Relaxed structures: Cd8Se7Te

One point defect at a time was put into Cd8Se7Te: Te-on-Se antisite (site 2 of 5); Se interstitial. The perfect cell has 32 atoms. Its lattice was held, and the atoms relaxed.

A neutral Te-on-Se antisite (site 2 of 5) in Cd8Se7Te (Pm), 32-atom cell, relaxed in HSE06:
32
Lattice="7.1506 0 7.5886 -7.1519 0 7.5899 7.1512 -8.7692 -0.0006" pbc="T T T"
Te 2.674 -4.381 1.25
Cd 0.072 0 1.378
Cd 3.611 -6.672 2.562
Se 6.264 -6.598 2.568
Cd 3.615 -2.113 2.6
Se 2.734 -6.604 5.059
Cd 7.133 -6.591 5.08
Se 9.798 -6.605 5.062
Cd -0.018 -2.178 5.081
Se 2.647 -2.165 5.062
Cd 3.608 -4.366 6.19
Se -0.888 -4.378 6.277
Se 6.263 -4.392 6.276
Se -0.891 0 6.346
Cd -3.565 0 6.362
Cd 3.469 0 6.362
Cd -0.145 -4.41 8.831
Te 2.674 -4.388 8.839
Cd 7.006 -4.359 8.83
Se -4.426 0 8.876
Cd -0.025 0 8.87
Se 2.636 0 8.874
Se 6.266 -6.574 10.106
Se -0.885 -2.195 10.107
Cd 3.614 -6.656 10.189
Se 6.264 -2.171 10.157
Cd 3.61 -2.097 10.151
Cd 7.232 -6.492 12.58
Cd 0.08 -2.277 12.58
Se 2.733 -2.165 12.648
Cd 3.608 -4.403 13.779
Te -0.875 0 13.916

A neutral Te-on-Se antisite (site 2 of 5) in Cd8Se7Te (Pm), 32-atom cell, relaxed in PBEsol:
32
Lattice="7.0792 0 7.5052 -7.0809 0 7.5068 7.0801 -8.6808 -0.0008" pbc="T T T"
Te 2.646 -4.336 1.237
Cd 0.075 0 1.362
Cd 3.575 -6.605 2.532
Se 6.202 -6.533 2.539
Cd 3.58 -2.092 2.575
Se 2.71 -6.538 5.005
Cd 7.06 -6.525 5.026
Se 9.696 -6.54 5.009
Cd -0.02 -2.156 5.027
Se 2.616 -2.14 5.01
Cd 3.572 -4.319 6.121
Se -0.88 -4.336 6.205
Se 6.2 -4.344 6.205
Cd -3.529 0 6.295
Se -0.884 0 6.276
Cd 3.437 0 6.296
Cd -0.146 -4.369 8.732
Te 2.645 -4.345 8.743
Cd 6.935 -4.312 8.731
Se -4.38 0 8.781
Cd -0.03 0 8.773
Se 2.604 0 8.777
Se 6.203 -6.505 9.993
Se -0.877 -2.176 9.994
Cd 3.574 -2.075 10.038
Se 6.201 -2.148 10.045
Cd 3.58 -6.588 10.081
Cd 7.165 -6.426 12.439
Cd 0.085 -2.255 12.439
Se 2.709 -2.143 12.511
Cd 3.571 -4.361 13.627
Te -0.865 0 13.76

A neutral Te-on-Se antisite (site 2 of 5) in Cd8Se7Te (Pm), 32-atom cell, relaxed in r2SCAN:
32
Lattice="7.144 0 7.5733 -7.1455 0 7.5748 7.1447 -8.7524 -0.0007" pbc="T T T"
Te 2.669 -4.372 1.246
Cd 0.078 0 1.377
Cd 3.609 -6.661 2.555
Se 6.258 -6.587 2.565
Cd 3.615 -2.109 2.598
Se 2.735 -6.593 5.049
Cd 7.125 -6.58 5.072
Se 9.785 -6.594 5.052
Cd -0.02 -2.172 5.073
Se 2.64 -2.158 5.053
Cd 3.605 -4.355 6.173
Se -0.889 -4.371 6.261
Se 6.256 -4.382 6.26
Se -0.892 0 6.335
Cd -3.561 0 6.353
Cd 3.465 0 6.353
Cd -0.149 -4.405 8.811
Te 2.669 -4.38 8.82
Cd 6.995 -4.347 8.81
Se -4.419 0 8.861
Cd -0.029 0 8.855
Se 2.628 0 8.857
Se 6.26 -6.559 10.085
Se -0.885 -2.193 10.086
Se 6.258 -2.165 10.139
Cd 3.609 -2.092 10.129
Cd 3.614 -6.643 10.172
Cd 7.232 -6.478 12.552
Cd 0.087 -2.274 12.552
Se 2.734 -2.159 12.623
Cd 3.605 -4.397 13.747
Te -0.875 0 13.888

A neutral Se interstitial in Cd8Se7Te (Pm), 32-atom cell, relaxed in HSE06:
33
Lattice="7.1506 0 7.5886 -7.1519 0 7.5899 7.1512 -8.7692 -0.0006" pbc="T T T"
Cd 0.089 -0.187 1.288
Se 3.833 -4.414 2.149
Se 6.43 -6.794 2.601
Cd 3.802 -6.968 2.862
Cd 3.86 -1.839 2.907
Se 9.848 -6.691 4.945
Cd -0.056 -2.166 5.04
Cd 7.198 -6.586 5.121
Se 2.648 -6.725 5.196
Se 2.61 -2.07 5.187
Cd 3.481 -4.388 6.138
Se -0.906 -4.398 6.241
Se 6.144 -4.382 6.19
Se 6.276 -8.767 6.35
Cd 10.826 -8.704 6.357
Cd -3.527 -0.124 6.403
Te 9.23 -3.866 8.027
Cd 7.193 -8.664 8.827
Se 9.838 -8.615 8.789
Te 2.443 -4.381 8.76
Cd 6.646 -4.486 8.853
Cd -0.532 -4.412 8.905
Se -4.414 -0.112 8.877
Cd 3.47 -2.076 9.944
Cd 3.474 -6.639 10.013
Se 6.128 -2.221 10.146
Se 6.153 -6.647 10.194
Se -0.685 -2.022 10.186
Se 2.735 -2.094 12.465
Cd 7.149 -6.624 12.678
Cd 0.094 -2.182 12.703
Cd 3.667 -4.419 13.374
Se -0.836 -0.031 13.97

A neutral Se interstitial in Cd8Se7Te (Pm), 32-atom cell, relaxed in PBEsol:
33
Lattice="7.0792 0 7.5052 -7.0809 0 7.5068 7.0801 -8.6808 -0.0008" pbc="T T T"
Cd 0.101 -0.214 1.285
Se 3.812 -4.378 2.155
Se 6.373 -6.742 2.572
Cd 3.773 -6.923 2.847
Cd 3.843 -1.804 2.898
Se 9.744 -6.634 4.886
Cd -0.076 -2.147 4.97
Cd 7.124 -6.519 5.071
Se 2.565 -2.049 5.136
Se 2.62 -6.668 5.153
Cd 3.442 -4.344 6.061
Se 6.08 -4.34 6.124
Se -0.897 -4.356 6.171
Cd 10.738 -8.624 6.271
Cd -3.496 -0.141 6.342
Se -0.873 -0.001 6.276
Te 9.155 -3.716 7.94
Te 2.375 -4.321 8.647
Cd 7.114 -8.575 8.725
Se 9.73 -8.503 8.669
Cd 6.624 -4.467 8.748
Cd -0.563 -4.375 8.811
Se -4.361 -0.098 8.795
Cd 3.419 -2.039 9.799
Cd 3.434 -6.533 9.89
Se 6.048 -2.221 10.022
Se 6.084 -6.586 10.089
Se -0.66 -2.003 10.081
Se 2.719 -2.079 12.313
Cd 7.078 -6.559 12.541
Cd 0.108 -2.169 12.578
Cd 3.625 -4.39 13.234
Se -0.813 -0.036 13.824

A neutral Se interstitial in Cd8Se7Te (Pm), 32-atom cell, relaxed in r2SCAN:
33
Lattice="7.144 0 7.5733 -7.1455 0 7.5748 7.1447 -8.7524 -0.0007" pbc="T T T"
Cd 0.104 -0.215 1.287
Se 3.825 -4.41 2.191
Se 6.449 -6.801 2.596
Cd 3.832 -6.976 2.882
Cd 3.881 -1.818 2.914
Se 9.844 -6.68 4.927
Cd -0.066 -2.158 5.025
Cd 7.202 -6.568 5.118
Se 2.64 -6.727 5.194
Se 2.596 -2.055 5.176
Cd 3.459 -4.379 6.104
Se -0.903 -4.386 6.235
Se 6.122 -4.371 6.163
Se 6.268 -8.745 6.337
Cd 10.828 -8.684 6.338
Cd -3.522 -0.14 6.394
Te 9.223 -3.881 8.024
Te 2.418 -4.363 8.728
Cd 7.191 -8.63 8.805
Se 9.83 -8.564 8.761
Cd 6.624 -4.485 8.824
Cd -0.564 -4.408 8.902
Se -4.402 -0.113 8.862
Cd 3.45 -2.056 9.894
Cd 3.462 -6.608 9.978
Se 6.105 -2.225 10.124
Se 6.136 -6.635 10.181
Se -0.665 -2.008 10.164
Se 2.739 -2.091 12.424
Cd 7.14 -6.61 12.656
Cd 0.105 -2.181 12.683
Cd 3.669 -4.41 13.344
Se -0.828 -0.035 13.947
